Relaxed structures: Nb4Mo3Ru

In Nb4Mo3Ru, every Ru atom was replaced by Ni, Ir or Pt. Each began in the structure of Nb4Mo3Ru, and the atoms and the lattice relaxed within its symmetry.

Nb4Mo3Ru (Pmmm), relaxed in OFR2 (VASP):
{"group": "Pmmm", "cell": {"a": 3.18, "b": 4.51, "c": 9.031}, "sites": [["Mo", "1f", 0.5, 0.5, 0], ["Mo", "2s", 0.5, 0, 0.254], ["Nb", "1a", 0, 0, 0], ["Nb", "1c", 0, 0, 0.5], ["Nb", "2r", 0, 0.5, 0.2513], ["Ru", "1h", 0.5, 0.5, 0.5]]}

Nb4Mo3Ru (Pmmm), relaxed in HSE06 (our DFT code):
{"group": "Pmmm", "cell": {"a": 3.178, "b": 4.515, "c": 9.044}, "sites": [["Mo", "1f", 0.5, 0.5, 0], ["Mo", "2s", 0.5, 0, 0.2544], ["Nb", "1a", 0, 0, 0], ["Nb", "1c", 0, 0, 0.5], ["Nb", "2r", 0, 0.5, 0.2511], ["Ru", "1h", 0.5, 0.5, 0.5]]}

Nb4Mo3Ni (Pmmm), relaxed in HSE06 (our DFT code):
{"group": "Pmmm", "cell": {"a": 3.218, "b": 4.485, "c": 8.852}, "sites": [["Mo", "1f", 0.5, 0.5, 0], ["Mo", "2s", 0.5, 0, 0.2595], ["Nb", "1a", 0, 0, 0], ["Nb", "1c", 0, 0, 0.5], ["Nb", "2r", 0, 0.5, 0.2521], ["Ni", "1h", 0.5, 0.5, 0.5]]}

Nb4Mo3Ir (Pmmm), relaxed in HSE06 (our DFT code):
{"group": "Pmmm", "cell": {"a": 3.2, "b": 4.533, "c": 8.994}, "sites": [["Ir", "1h", 0.5, 0.5, 0.5], ["Mo", "1f", 0.5, 0.5, 0], ["Mo", "2s", 0.5, 0, 0.2556], ["Nb", "1a", 0, 0, 0], ["Nb", "1c", 0, 0, 0.5], ["Nb", "2r", 0, 0.5, 0.2473]]}

Nb4Mo3Pt (Pmmm), relaxed in PBEsol (our DFT code):
{"group": "Pmmm", "cell": {"a": 3.237, "b": 4.52, "c": 8.923}, "sites": [["Mo", "1f", 0.5, 0.5, 0], ["Mo", "2s", 0.5, 0, 0.2561], ["Nb", "1a", 0, 0, 0], ["Nb", "1c", 0, 0, 0.5], ["Nb", "2r", 0, 0.5, 0.2443], ["Pt", "1h", 0.5, 0.5, 0.5]]}

Nb4Mo3Pt (Pmmm), relaxed in OFR2 (VASP):
{"group": "Pmmm", "cell": {"a": 3.244, "b": 4.529, "c": 8.944}, "sites": [["Mo", "1f", 0.5, 0.5, 0], ["Mo", "2s", 0.5, 0, 0.2563], ["Nb", "1a", 0, 0, 0], ["Nb", "1c", 0, 0, 0.5], ["Nb", "2r", 0, 0.5, 0.2445], ["Pt", "1h", 0.5, 0.5, 0.5]]}

Nb4Mo3Pt (Pmmm), relaxed in HSE06 (our DFT code):
{"group": "Pmmm", "cell": {"a": 3.243, "b": 4.551, "c": 8.926}, "sites": [["Mo", "1f", 0.5, 0.5, 0], ["Mo", "2s", 0.5, 0, 0.2568], ["Nb", "1a", 0, 0, 0], ["Nb", "1c", 0, 0, 0.5], ["Nb", "2r", 0, 0.5, 0.2429], ["Pt", "1h", 0.5, 0.5, 0.5]]}
